Relaxed structures: CoGe

In CoGe, every Co atom was replaced by Ru, Pd or Pt. Each began in the structure of CoGe, and the atoms and the lattice relaxed within its symmetry.

RuGe (P213), held on the lattice of CoGe, relaxed in PBE (VASP):
{"group": "P2_13", "cell": {"a": 4.636}, "sites": [["Ge", "4a", 0.0913, 0.4087, 0.5913], ["Ru", "4a", 0.1104, 0.8896, 0.3896]]}
